Relaxed structures: NaLiY2S4

The amount of Hf in NaLiY2S4 was varied, by putting it in place of one Y atom in cells of 32 and 16 atoms. In each cell the atoms and the lattice relaxed.

NaLiY2S4 (C2/m), relaxed in r2SCAN (GPAW):
{"group": "C2/m", "cell": {"a": 13.008, "b": 3.944, "c": 6.836, "beta": 99.95}, "sites": [["Li", "2c", 0, 0, 0.5], ["Na", "2b", 0, 0.5, 0], ["S", "4i", 0.129, 0.5, 0.3829], ["S", "4i", 0.1332, 0, 0.8724], ["Y", "4i", 0.2476, 0, 0.2505]]}

Hf substituting for Y in NaLiY2S4 (C2/m), 12.5% Hf, relaxed in PBEsol (GPAW):
32
Lattice="6.4304 -5.7841 0.0582 5.233 1.9298 6.6328 -7.6353 -1.9345 6.5205" pbc="T T T"
Y 2.865 -3.853 1.664
S 1.16 -1.922 2.534
Li 5.906 -5.706 3.323
Li -0.582 -3.856 3.297
Li 5.851 -1.943 3.426
S 4.069 -3.861 4.083
S -2.456 -2.06 4.102
S 4.069 0.004 4.079
Y 2.364 -5.796 4.965
Y 8.793 -3.851 5.019
Y 2.356 -1.928 4.961
S -5.745 -2.022 5.625
S 0.649 -3.87 5.749
S 7.121 -1.836 5.744
S 0.643 0.008 5.744
Na -1.192 -5.807 6.569
Na 5.233 -3.84 6.629
Na -1.19 -1.938 6.597
Na 5.21 0.002 6.637
S -3.098 -3.866 7.264
S 3.391 -5.791 7.486
S 9.813 -3.856 7.541
S 3.38 -1.928 7.481
Y -4.765 -1.939 8.177
Y 1.676 -3.857 8.262
Y 1.667 -0.003 8.264
S -0.038 -5.783 9.11
S 6.39 -3.854 9.174
S -0.02 -1.937 9.22
Li -1.777 -0.056 9.816
S 2.777 -3.746 10.735
Hf 1.129 -1.93 11.532

Hf substituting for Y in NaLiY2S4 (C2/m), 25% Hf, relaxed in PBEsol (GPAW):
16
Lattice="-6.4525 1.9114 -0.0742 -0.0038 7.6329 -0.0012 1.1843 3.8169 -6.5065" pbc="T T T"
Na -5.237 7.631 -6.575
S -0.701 11.454 -5.802
S -0.65 7.632 -5.677
Y -2.388 5.728 -4.92
Y -2.39 9.542 -4.917
S -4.118 3.822 -4.063
S -4.088 7.634 -3.966
Li -5.743 5.708 -3.292
Li 0.565 7.647 -3.277
S -1.244 5.829 -2.476
S -1.239 9.444 -2.471
Y -2.88 3.817 -1.663
Hf -2.91 7.636 -1.664
S -4.573 5.804 -0.944
S -4.569 9.464 -0.948
Na -0.014 5.729 -0.002

Hf substituting for Y in NaLiY2S4 (C2/m), 25% Hf, relaxed in r2SCAN (GPAW):
16
Lattice="-6.5169 1.9317 -0.0725 -0.001 7.7238 -0.0014 1.2004 3.8629 -6.5858" pbc="T T T"
Na -5.291 7.716 -6.656
S -0.71 11.587 -5.888
S -0.654 7.722 -5.754
Y -2.396 5.794 -4.977
Y -2.401 9.655 -4.974
S -4.146 3.868 -4.117
S -4.112 7.723 -4.018
Li -5.751 5.79 -3.317
Li 0.566 7.737 -3.32
S -1.276 5.899 -2.496
S -1.269 9.55 -2.493
Y -2.918 3.859 -1.684
Hf -2.947 7.726 -1.685
S -4.616 5.874 -0.947
S -4.607 9.571 -0.948
Na -0.013 5.799 -0.004
